Crystal record: YTaN2F2 (P-4m2)

The starting structure is that of ZrO2 (P4_2/nmc), with O replaced by equal parts of N and F and Zr replaced by equal parts of Y and Ta in one ordered arrangement.

Method
VASP relaxed the cell in PBE, with PBE PAW potentials (N, F, Y_sv, Ta_pv), a 520 eV cutoff, Gaussian smearing of 0.02 eV. That geometry also served for G0W0@PBE (ABINIT) and rSCAN (VASP). A copy was also relaxed with the machine-learned potential SevenNet-0.

Computing times, on virtual CPUs of a shared server
Method | k-points | One run
PBE (VASP) | 7×7×4 | not given
rSCAN (VASP) | 7×7×4 | not given
HSE06@PBE (GPAW) | 4×4×3 | 3.6 min on 2 CPUs
G0W0@PBE (ABINIT) | 3×3×2 | not given
SevenNet-0 | n/a | under 1 s on 1 CPU
One run is the wall time to compute the 6-atom cell from scratch, at fixed geometry with those k-points, plus any analysis of its bands, orbitals and charges, which differs between methods.

A machine-learned potential finds that this structure, once disturbed, distorts and gains at least 119 meV per atom. The G0W0@PBE k-mesh misses a band edge, which was reached by a step of 0.63 eV along the PBE bands.

Structure
The crystal is tetragonal (P-4m2). Its primitive cell in extended XYZ format, in Å:
6
Lattice="3.6704 0 0 0 3.6704 0 0 0 5.5786" pbc="T T T"
N 0 1.835 4.626
N 1.835 0 0.952
F 0 1.835 1.697
F 1.835 0 3.882
Y 1.835 1.835 2.789
Ta 0 0 0

Y has 4 F at 2.14 and 4 N at 2.60 Å; Ta has 4 N at 2.07 Å.

Stability
At 0 K, PBE finds no imaginary vibration at the zone centre, though SevenNet-0 finds it unstable, with imaginary vibration at the zone centre (down to 107i cm⁻¹).

Properties
Property | Method and value
Band gap (eV) | PBE gives 1.96, G0W0@PBE gives 3.16, rSCAN gives 2.22
Formation energy (eV/atom) | PBE gives −2.169, SevenNet-0 gives −2.189
Volume per atom (Å³) | PBE gives 12.53, SevenNet-0 gives 12.23
Harmonic-mean electron mass (m_e) | rSCAN gives 0.758
Highest TO phonon at Γ (cm⁻¹) | PBE gives 585, SevenNet-0 gives 604

In PBE the gap is indirect; the valence edge is mainly N p; the conduction edge is mainly Ta d.